Monoclinic V3Pd2O9 from first principles

The starting structure is that of V3Pb2O9 (Cc), with Pb replaced by Pd.

Method
VASP relaxed the atoms and the lattice in PBE+U, with PBE PAW potentials (O, V_pv, Pd), a 520 eV cutoff, Gaussian smearing of 0.05 eV, U = 3.25 eV on V d and 4×4×4 k-points along the computed cell's own vectors. r2SCAN was run once at that geometry, with no U, from the same starting spins. The spins are collinear and spin–orbit coupling is left out, so no moment has an orbital part. An atom's moment is the part within a sphere round it, so the atoms' moments needn't add up to the cell's. In a test, such moments on V to Ni lay typically 0.2 to 0.4 μB from measured ordered moments. In a test, a search of spin orders like the one below ended with antiparallel spins for three in four known antiferromagnets, and with parallel ones for seven in eight ferromagnets.

Computing times, on virtual CPUs of a shared Intel Xeon server
Method | k-points | Work | Runs | Total CPU time
PBE+U (VASP) | 4×4×4 | 1 cell of 28 atoms, relaxed | 5 | 5.7 h
r2SCAN (VASP) | 4×4×4 | 1 cell of 28 atoms, fixed geometry | 1 | 3.7 h
A total includes any relaxation, mostly from another method's geometry, and further runs for band edges, spin states, other properties or references, whose cells and meshes can differ.

The atoms moved far, or the cell changed much in shape, as it relaxed. So its bonds may not be those of the starting structure. The PBE+U formation energy is against the pure elements, each relaxed by the same method but with no U on V. It includes the fitted corrections of Wang et al. (2021) that the Materials Project uses: −0.687 eV for each O and −1.700 eV for each V. In a test on known compounds, such values lay typically 0.05 eV per atom from measured enthalpies, and over 0.18 in one case of ten. It doesn't show whether the crystal is stable against other compounds.

Structure
The crystal is monoclinic, Cc (No. 9), with a = 7.511 Å, b = 16.999 Å, c = 6.846 Å, β = 120.3°. These and the sites are of the conventional cell, and the computed one has 28 atoms.

Element | Site | Position | Spin moment in PBE+U (μB) | Spin moment in r2SCAN (μB)
O | 4a | 0.0011, 0.4617, 0.4109 | 0.00 | 0.00
O | 4a | 0.4192, 0.5478, 0.0451 | −0.02 | −0.02
O | 4a | 0.2173, 0.0374, 0.4857 | −0.10 | −0.13
O | 4a | 0.0868, 0.7437, 0.4337 | 0.00 | 0.00
O | 4a | 0.2844, 0.6317, 0.2932 | −0.01 | −0.01
O | 4a | 0.2399, 0.3116, 0.3617 | 0.00 | 0.00
O | 4a | 0.3199, 0.1128, 0.1871 | −0.01 | −0.01
O | 4a | 0.4021, 0.2003, 0.8730 | 0.00 | 0.00
O | 4a | 0.0631, 0.0943, 0.7389 | −0.01 | −0.01
V | 4a | 0.2067, 0.0130, 0.2364 | 1.02 | 0.96
V | 4a | 0.2231, 0.1654, 0.9382 | 0.04 | 0.06
V | 4a | 0.2128, 0.5981, 0.0285 | 0.06 | 0.08
Pd | 4a | 0.4680, 0.2381, 0.6322 | 0.00 | 0.01
Pd | 4a | 0.2962, 0.3429, 0.0798 | 0.00 | 0.02

Results
Net spin moment of the 28-atom cell: PBE+U gives 2.00 μB, r2SCAN gives 1.99 μB
Formation energy: PBE+U gives −1.770 eV/atom
Volume: PBE+U gives 13.48 Å³ per atom

In PBE+U the state given has parallel spins, and a gap at the computed k-points. Its spins started with sizes of 3 μB on V. The crystal was first relaxed from a start with parallel spins, and one other pattern of signs was then tried at that geometry. The first state is the one given. The other had antiparallel spins that cancel, and lay within 1 meV per atom of V of it, above or below. So small a difference leaves the true order open. The relaxation kept the symmetry of the atoms and their starting spins. Any distortions of under 0.02 Å were then averaged out.